Relaxed structures: Li11PbNb4O16

A second Pb atom was put on Li sites at different distances from the first, in Pb-doped Li3NbO4. All runs used one cell of 32 atoms, in which the atoms and the lattice relaxed.

Li11PbNb4O16 (P2), spin-polarized, relaxed in r2SCAN:
{"group": "P2", "cell": {"a": 6.202, "b": 6.234, "c": 8.481, "beta": 91.3}, "sites": [["Li", "1a", 0, 0.151, 0], ["Li", "1b", 0, 0.1227, 0.5], ["Li", "1c", 0.5, 0.122, 0], ["Li", "1d", 0.5, 0.0644, 0.5], ["Li", "1d", 0.5, 0.6125, 0.5], ["Li", "2e", 0.2561, 0.9477, 0.2484], ["Li", "2e", 0.2562, 0.3744, 0.2779], ["Li", "2e", 0.285, 0.8751, 0.7389], ["Nb", "1b", 0, 0.6578, 0.5], ["Nb", "1c", 0.5, 0.6415, 0], ["Nb", "2e", 0.2581, 0.3297, 0.7406], ["O", "2e", 0.0179, 0.5857, 0.7232], ["O", "2e", 0.0237, 0.1349, 0.7476], ["O", "2e", 0.2321, 0.854, 0.4933], ["O", "2e", 0.2384, 0.3927, 0.5105], ["O", "2e", 0.275, 0.362, 0.9715], ["O", "2e", 0.2936, 0.8927, 0.0138], ["O", "2e", 0.4811, 0.5968, 0.7658], ["O", "2e", 0.4884, 0.1337, 0.724], ["Pb", "1a", 0, 0.6693, 0]]}

Li11PbNb4O16 (P2), spin-polarized, relaxed in PBEsol:
{"group": "P2", "cell": {"a": 6.182, "b": 6.199, "c": 8.478, "beta": 91.44}, "sites": [["Li", "1a", 0, 0.1478, 0], ["Li", "1b", 0, 0.123, 0.5], ["Li", "1c", 0.5, 0.1235, 0], ["Li", "1d", 0.5, 0.0688, 0.5], ["Li", "1d", 0.5, 0.6148, 0.5], ["Li", "2e", 0.2563, 0.373, 0.2766], ["Li", "2e", 0.2567, 0.9428, 0.2494], ["Li", "2e", 0.2815, 0.8762, 0.7403], ["Nb", "1b", 0, 0.6569, 0.5], ["Nb", "1c", 0.5, 0.6414, 0], ["Nb", "2e", 0.2582, 0.3313, 0.7406], ["O", "2e", 0.019, 0.5869, 0.7238], ["O", "2e", 0.0237, 0.1344, 0.7485], ["O", "2e", 0.2327, 0.8541, 0.493], ["O", "2e", 0.2378, 0.3921, 0.5102], ["O", "2e", 0.2768, 0.3641, 0.972], ["O", "2e", 0.2941, 0.8923, 0.0128], ["O", "2e", 0.4819, 0.5978, 0.766], ["O", "2e", 0.4897, 0.1341, 0.7249], ["Pb", "1a", 0, 0.6656, 0]]}

Li5PbNb2O8 (P2), middle pair, relaxed in r2SCAN:
{"group": "P2", "cell": {"a": 6.245, "b": 6.669, "c": 8.657, "beta": 91.17}, "sites": [["Li", "1a", 0, 0.2512, 0], ["Li", "1b", 0, 0.1672, 0.5], ["Li", "1d", 0.5, 0.0415, 0.5], ["Li", "1d", 0.5, 0.5216, 0.5], ["Li", "2e", 0.2308, 0.4018, 0.2778], ["Li", "2e", 0.2425, 0.9794, 0.2778], ["Li", "2e", 0.3858, 0.8203, 0.7046], ["Nb", "1b", 0, 0.6624, 0.5], ["Nb", "1c", 0.5, 0.6013, 0], ["Nb", "2e", 0.2462, 0.3267, 0.7362], ["O", "2e", 0.015, 0.1812, 0.2412], ["O", "2e", 0.0257, 0.5938, 0.7182], ["O", "2e", 0.2237, 0.3847, 0.5131], ["O", "2e", 0.2245, 0.4611, 0.9743], ["O", "2e", 0.2389, 0.8348, 0.4872], ["O", "2e", 0.3708, 0.8199, 0.114], ["O", "2e", 0.4581, 0.1215, 0.6951], ["O", "2e", 0.4839, 0.5245, 0.7625], ["Pb", "1a", 0, 0.7496, 0], ["Pb", "1c", 0.5, 0.1055, 0]]}

Li5PbNb2O8 (P2), middle pair, relaxed in PBEsol:
{"group": "P2", "cell": {"a": 6.25, "b": 6.611, "c": 8.636, "beta": 90.93}, "sites": [["Li", "1a", 0, 0.2481, 0], ["Li", "1b", 0, 0.1601, 0.5], ["Li", "1d", 0.5, 0.0422, 0.5], ["Li", "1d", 0.5, 0.531, 0.5], ["Li", "2e", 0.2316, 0.4049, 0.2758], ["Li", "2e", 0.2435, 0.9744, 0.2765], ["Li", "2e", 0.3655, 0.8214, 0.708], ["Nb", "1b", 0, 0.6628, 0.5], ["Nb", "1c", 0.5, 0.5966, 0], ["Nb", "2e", 0.2425, 0.3311, 0.7346], ["O", "2e", 0.0162, 0.1801, 0.2418], ["O", "2e", 0.0273, 0.597, 0.7192], ["O", "2e", 0.2228, 0.3882, 0.5115], ["O", "2e", 0.2232, 0.4539, 0.9714], ["O", "2e", 0.2372, 0.8381, 0.4872], ["O", "2e", 0.3644, 0.816, 0.1112], ["O", "2e", 0.4502, 0.1187, 0.6987], ["O", "2e", 0.482, 0.5275, 0.7599], ["Pb", "1a", 0, 0.7526, 0], ["Pb", "1c", 0.5, 0.104, 0]]}

Li5PbNb2O8 (P2), far pair, relaxed in r2SCAN:
{"group": "P2", "cell": {"a": 6.178, "b": 6.877, "c": 8.572, "beta": 90.52}, "sites": [["Li", "1a", 0, 0.1539, 0], ["Li", "1c", 0.5, 0.1225, 0], ["Li", "1d", 0.5, 0.2127, 0.5], ["Li", "1d", 0.5, 0.6338, 0.5], ["Li", "2e", 0.2587, 0.9938, 0.208], ["Li", "2e", 0.2657, 0.3852, 0.2314], ["Li", "2e", 0.2875, 0.9335, 0.7784], ["Nb", "1b", 0, 0.5987, 0.5], ["Nb", "1c", 0.5, 0.6491, 0], ["Nb", "2e", 0.259, 0.341, 0.7671], ["O", "2e", 0.0038, 0.5328, 0.7277], ["O", "2e", 0.0373, 0.1312, 0.7768], ["O", "2e", 0.2257, 0.7798, 0.4973], ["O", "2e", 0.2463, 0.3687, 0.5241], ["O", "2e", 0.2719, 0.3478, 0.9893], ["O", "2e", 0.2992, 0.896, 0.0041], ["O", "2e", 0.4767, 0.5741, 0.78], ["O", "2e", 0.4908, 0.1542, 0.7344], ["Pb", "1a", 0, 0.6732, 0], ["Pb", "1b", 0, 0.0797, 0.5]]}

Li5PbNb2O8 (P2), far pair, relaxed in PBEsol:
{"group": "P2", "cell": {"a": 6.173, "b": 6.802, "c": 8.548, "beta": 90.57}, "sites": [["Li", "1a", 0, 0.1517, 0], ["Li", "1c", 0.5, 0.1232, 0], ["Li", "1d", 0.5, 0.2095, 0.5], ["Li", "1d", 0.5, 0.633, 0.5], ["Li", "2e", 0.2603, 0.9842, 0.2141], ["Li", "2e", 0.2655, 0.3838, 0.2332], ["Li", "2e", 0.288, 0.93, 0.7773], ["Nb", "1b", 0, 0.6009, 0.5], ["Nb", "1c", 0.5, 0.6474, 0], ["Nb", "2e", 0.2603, 0.3425, 0.7665], ["O", "2e", 0.0046, 0.5355, 0.7277], ["O", "2e", 0.0387, 0.1304, 0.777], ["O", "2e", 0.226, 0.7853, 0.4936], ["O", "2e", 0.2478, 0.3724, 0.5238], ["O", "2e", 0.2755, 0.352, 0.9899], ["O", "2e", 0.3007, 0.8936, 0.0061], ["O", "2e", 0.4786, 0.5782, 0.7786], ["O", "2e", 0.4919, 0.153, 0.7338], ["Pb", "1a", 0, 0.6703, 0], ["Pb", "1b", 0, 0.0821, 0.5]]}
